Relaxed structures: PdAu2In3

Biaxial strain was applied to PdAu2In3 in the (0001) plane. Positive strain is tensile. The atoms and the rest of the lattice relaxed, so that the only stress is the imposed one.

PdAu2In3 (R3m), +0.5% biaxial strain in the (0001) plane, relaxed in PBE (VASP):
{"group": "R3m", "cell": {"a": 4.629, "c": 22.449}, "sites": [["Au", "3a", 0, 0, 0.0014], ["Au", "3a", 0, 0, 0.4959], ["In", "3a", 0, 0, 0.1378], ["In", "3a", 0, 0, 0.3723], ["In", "3a", 0, 0, 0.6171], ["Pd", "3a", 0, 0, 0.8754]]}

PdAu2In3 (R3m), +1% biaxial strain in the (0001) plane, relaxed in PBE (VASP):
{"group": "R3m", "cell": {"a": 4.652, "c": 22.314}, "sites": [["Au", "3a", 0, 0, 0.0014], ["Au", "3a", 0, 0, 0.4958], ["In", "3a", 0, 0, 0.1388], ["In", "3a", 0, 0, 0.3716], ["In", "3a", 0, 0, 0.6178], ["Pd", "3a", 0, 0, 0.8746]]}

PdAu2In3 (R3m), +1.5% biaxial strain in the (0001) plane, relaxed in PBE (VASP):
{"group": "R3m", "cell": {"a": 4.675, "c": 22.182}, "sites": [["Au", "3a", 0, 0, 0.5042], ["Au", "3a", 0, 0, 0.9986], ["In", "3a", 0, 0, 0.3816], ["In", "3a", 0, 0, 0.629], ["In", "3a", 0, 0, 0.8602], ["Pd", "3a", 0, 0, 0.1264]]}

PdAu2In3 (R3m), +1.5% biaxial strain in the (0001) plane, other dimensions held, relaxed in PBE (VASP):
{"group": "R3m", "cell": {"a": 4.675, "c": 22.589}, "sites": [["Au", "3a", 0, 0, 0.5044], ["Au", "3a", 0, 0, 0.9991], ["In", "3a", 0, 0, 0.3832], ["In", "3a", 0, 0, 0.628], ["In", "3a", 0, 0, 0.8603], ["Pd", "3a", 0, 0, 0.1251]]}
